Relaxed structures: TiMo3S2Se6

One point defect at a time was put into TiMo3S2Se6: S vacancy (site 1 of 2); S vacancy (site 2 of 2). The perfect cell has 48 atoms. Its lattice was held, and the atoms relaxed.

A neutral S vacancy (site 1 of 2) in TiMo3S2Se6 (P3m1), 48-atom cell, relaxed in r2SCAN+rVV10:
{"group": "P3m1", "cell": {"a": 6.619, "c": 25.667}, "sites": [["Mo", "1a", 0, 0, 0.8765], ["Mo", "1c", "2/3", "1/3", 0.1215], ["Mo", "1c", "2/3", "1/3", 0.6213], ["Mo", "3d", 0.0001, 0.5, 0.8764], ["Mo", "3d", 0.1667, 0.3333, 0.1215], ["Mo", "3d", 0.1669, 0.3338, 0.6206], ["S", "1a", 0, 0, 0.0632], ["S", "3d", 0, 0.5, 0.0632], ["S", "3d", 0.5013, 0.0027, 0.5631], ["Se", "1a", 0, 0, 0.1866], ["Se", "1a", 0, 0, 0.6832], ["Se", "1c", "2/3", "1/3", 0.3129], ["Se", "1c", "2/3", "1/3", 0.441], ["Se", "1c", "2/3", "1/3", 0.812], ["Se", "1c", "2/3", "1/3", 0.941], ["Se", "3d", 0.0053, 0.5027, 0.6859], ["Se", "3d", 0.1664, 0.3328, 0.4408], ["Se", "3d", 0.1665, 0.3331, 0.8119], ["Se", "3d", 0.1667, 0.3334, 0.941], ["Se", "3d", 0.1668, 0.3336, 0.3127], ["Se", "3d", 0.5, 0, 0.1866], ["Ti", "1a", 0, 0, 0.3766], ["Ti", "3d", 0, 0.5, 0.377]]}

A neutral S vacancy (site 1 of 2) in TiMo3S2Se6 (P3m1), 48-atom cell, relaxed in rVV10:
{"group": "P3m1", "cell": {"a": 6.715, "c": 25.703}, "sites": [["Mo", "1a", 0, 0, 0.8765], ["Mo", "1c", "2/3", "1/3", 0.1213], ["Mo", "1c", "2/3", "1/3", 0.6208], ["Mo", "3d", 0.0001, 0.5, 0.8765], ["Mo", "3d", 0.1667, 0.3333, 0.1213], ["Mo", "3d", 0.167, 0.334, 0.62], ["S", "1a", 0, 0, 0.0624], ["S", "3d", 0, 0.5, 0.0624], ["S", "3d", 0.5013, 0.0026, 0.5621], ["Se", "1a", 0, 0, 0.1876], ["Se", "1a", 0, 0, 0.6837], ["Se", "1c", "2/3", "1/3", 0.3121], ["Se", "1c", "2/3", "1/3", 0.442], ["Se", "1c", "2/3", "1/3", 0.8109], ["Se", "1c", "2/3", "1/3", 0.9421], ["Se", "3d", 0.0049, 0.5025, 0.6867], ["Se", "3d", 0.1665, 0.333, 0.4419], ["Se", "3d", 0.1665, 0.333, 0.8109], ["Se", "3d", 0.1667, 0.3334, 0.9421], ["Se", "3d", 0.1667, 0.3334, 0.3119], ["Se", "3d", 0.5, 0.0001, 0.1876], ["Ti", "1a", 0, 0, 0.3771], ["Ti", "3d", 0.0001, 0.5001, 0.3771]]}

A neutral S vacancy (site 2 of 2) in TiMo3S2Se6 (P3m1), 48-atom cell, relaxed in r2SCAN+rVV10:
{"group": "P3m1", "cell": {"a": 6.619, "c": 25.667}, "sites": [["Mo", "1a", 0, 0, 0.8771], ["Mo", "1c", "2/3", "1/3", 0.1214], ["Mo", "1c", "2/3", "1/3", 0.6216], ["Mo", "3d", 0.1667, 0.3333, 0.6216], ["Mo", "3d", 0.1667, 0.3334, 0.1207], ["Mo", "3d", 0.5, 0.0001, 0.8773], ["S", "1a", 0, 0, 0.5632], ["S", "3d", 0, 0.5, 0.5632], ["S", "3d", 0.5013, 0.0025, 0.0633], ["Se", "1a", 0, 0, 0.1834], ["Se", "1a", 0, 0, 0.6866], ["Se", "1c", "2/3", "1/3", 0.3116], ["Se", "1c", "2/3", "1/3", 0.4398], ["Se", "1c", "2/3", "1/3", 0.8128], ["Se", "1c", "2/3", "1/3", 0.9418], ["Se", "3d", 0.0053, 0.5027, 0.1861], ["Se", "3d", 0.1664, 0.3329, 0.9418], ["Se", "3d", 0.1665, 0.333, 0.3117], ["Se", "3d", 0.1668, 0.3335, 0.4398], ["Se", "3d", 0.1668, 0.3336, 0.8127], ["Se", "3d", 0.5, 0, 0.6866], ["Ti", "1a", 0, 0, 0.3762], ["Ti", "3d", 0, 0.5, 0.3758]]}

A neutral S vacancy (site 2 of 2) in TiMo3S2Se6 (P3m1), 48-atom cell, relaxed in rVV10:
{"group": "P3m1", "cell": {"a": 6.715, "c": 25.703}, "sites": [["Mo", "1a", 0, 0, 0.8774], ["Mo", "1c", "2/3", "1/3", 0.1212], ["Mo", "1c", "2/3", "1/3", 0.6211], ["Mo", "3d", "1/6", 0.3333, 0.6211], ["Mo", "3d", 0.1668, 0.3335, 0.1205], ["Mo", "3d", 0.5, 0.0001, 0.8776], ["S", "1a", 0, 0, 0.5622], ["S", "3d", 0, 0.5, 0.5622], ["S", "3d", 0.5012, 0.0024, 0.0625], ["Se", "1a", 0, 0, 0.1842], ["Se", "1a", 0, 0, 0.6873], ["Se", "1c", "2/3", "1/3", 0.3106], ["Se", "1c", "2/3", "1/3", 0.4405], ["Se", "1c", "2/3", "1/3", 0.812], ["Se", "1c", "2/3", "1/3", 0.9432], ["Se", "3d", 0.005, 0.5025, 0.1871], ["Se", "3d", 0.1663, 0.3326, 0.3108], ["Se", "3d", 0.1664, 0.3329, 0.9431], ["Se", "3d", 0.1668, 0.3335, 0.8119], ["Se", "3d", 0.167, 0.3339, 0.4408], ["Se", "3d", 0.5, 0, 0.6873], ["Ti", "1a", 0, 0, 0.3768], ["Ti", "3d", 0, 0.5, 0.3756]]}
